Relaxed structures: MoPt2SiGe2

One point defect at a time was put into MoPt2SiGe2: Ge vacancy (next to 2 Ge, 1 Mo and 5 Pt); C interstitial. The perfect cell has 24 atoms. Its lattice was held, and the atoms relaxed.

A neutral Ge vacancy (next to 2 Ge, 1 Mo and 5 Pt) in MoPt2SiGe2 (Pmc21), 24-atom cell, relaxed in r2SCAN:
23
Lattice="-3.5466 0 -5.5882 3.5466 0 -5.5882 0 -9.4148 0" pbc="T T T"
Mo 0 -8.454 -11.149
Pt 0 -1.908 -11.144
Ge 0 -3.631 -9.377
Pt 0 -7.43 -8.357
Mo 0 -0.952 -8.357
Pt -1.767 -5.05 -8.341
Pt 1.767 -5.05 -8.341
Si -1.754 -8.758 -7.412
Si 1.754 -8.758 -7.412
Ge -1.757 -2.637 -7.328
Ge 1.757 -2.637 -7.328
Mo 0 -8.522 -5.58
Pt -1.689 -4.42 -5.555
Pt 1.689 -4.42 -5.555
Pt 0 -1.94 -5.54
Ge -1.726 -6.78 -4.621
Ge 1.726 -6.78 -4.621
Si -1.779 -0.583 -4.583
Si 1.779 -0.583 -4.583
Ge 0 -3.595 -3.724
Pt 0 -7.47 -2.765
Mo 0 -0.946 -2.76
Ge 0 -5.823 -0.926

A neutral Ge vacancy (next to 2 Ge, 1 Mo and 5 Pt) in MoPt2SiGe2 (Pmc21), 24-atom cell, relaxed in PBEsol:
23
Lattice="-3.5445 0 -5.554 3.5445 0 -5.554 0 -9.3461 0" pbc="T T T"
Mo 0 -8.393 -11.085
Pt 0 -1.894 -11.09
Ge 0 -3.609 -9.321
Pt 0 -7.37 -8.317
Pt -1.754 -5.035 -8.271
Pt 1.754 -5.035 -8.271
Mo 0 -0.941 -8.31
Si -1.753 -8.695 -7.365
Si 1.753 -8.695 -7.365
Ge -1.755 -2.61 -7.29
Ge 1.755 -2.61 -7.29
Mo 0 -8.461 -5.55
Pt -1.677 -4.372 -5.507
Pt 1.677 -4.372 -5.507
Pt 0 -1.927 -5.514
Ge -1.722 -6.735 -4.601
Ge 1.722 -6.735 -4.601
Si -1.778 -0.578 -4.553
Si 1.778 -0.578 -4.553
Ge 0 -3.577 -3.683
Pt 0 -7.416 -2.762
Mo 0 -0.938 -2.747
Ge 0 -5.769 -0.916

A neutral C interstitial in MoPt2SiGe2 (Pmc21), 24-atom cell, relaxed in r2SCAN:
25
Lattice="-3.5466 0 -5.5882 3.5466 0 -5.5882 0 -9.4148 0" pbc="T T T"
Ge 0.01 -3.566 -9.342
Pt 0.004 -7.469 -8.459
Mo 0.013 -0.983 -8.433
Si -1.773 -8.832 -7.598
Si 1.773 -8.781 -7.581
Ge -1.773 -2.591 -7.376
Ge 1.773 -2.623 -7.377
Ge -0.046 -5.854 -6.603
Mo -3.345 -8.471 -5.697
Mo -0.201 -8.471 -5.697
C 1.773 -8.511 -5.694
Pt 1.773 -4.443 -5.623
Pt -1.773 -4.343 -5.592
Pt 0.013 -1.976 -5.611
Si -1.773 -0.692 -4.657
Si 1.773 -0.69 -4.66
Ge -1.773 -6.762 -4.617
Ge 1.773 -6.796 -4.59
Ge -0.01 -3.566 -3.754
Pt -0.004 -7.469 -2.871
Pt -1.773 -5.078 -2.809
Pt 1.773 -5.026 -2.81
Mo -0.013 -0.983 -2.845
Ge 0.046 -5.854 -1.015
Pt -0.013 -1.976 -0.023

A neutral C interstitial in MoPt2SiGe2 (Pmc21), 24-atom cell, relaxed in PBEsol:
25
Lattice="-3.5445 0 -5.554 3.5445 0 -5.554 0 -9.3461 0" pbc="T T T"
Ge 0.01 -3.546 -9.282
Pt -0.002 -7.417 -8.415
Mo 0.014 -0.975 -8.392
Pt 1.772 -5.061 -8.324
Pt -1.772 -5.005 -8.324
Si -1.772 -8.777 -7.544
Si 1.772 -8.721 -7.545
Ge -1.772 -2.564 -7.339
Ge 1.772 -2.6 -7.347
Ge -0.046 -5.808 -6.552
Mo -3.349 -8.414 -5.661
Mo -0.196 -8.414 -5.661
C 1.772 -8.432 -5.669
Pt 1.772 -4.387 -5.569
Pt 0.02 -1.96 -5.595
Pt -1.772 -4.293 -5.539
Ge -1.772 -6.721 -4.588
Ge 1.772 -6.739 -4.558
Si -1.772 -0.697 -4.636
Si 1.772 -0.677 -4.63
Ge -0.01 -3.546 -3.728
Pt 0.002 -7.417 -2.861
Mo -0.014 -0.975 -2.838
Ge 0.046 -5.808 -0.998
Pt -0.02 -1.96 -0.041
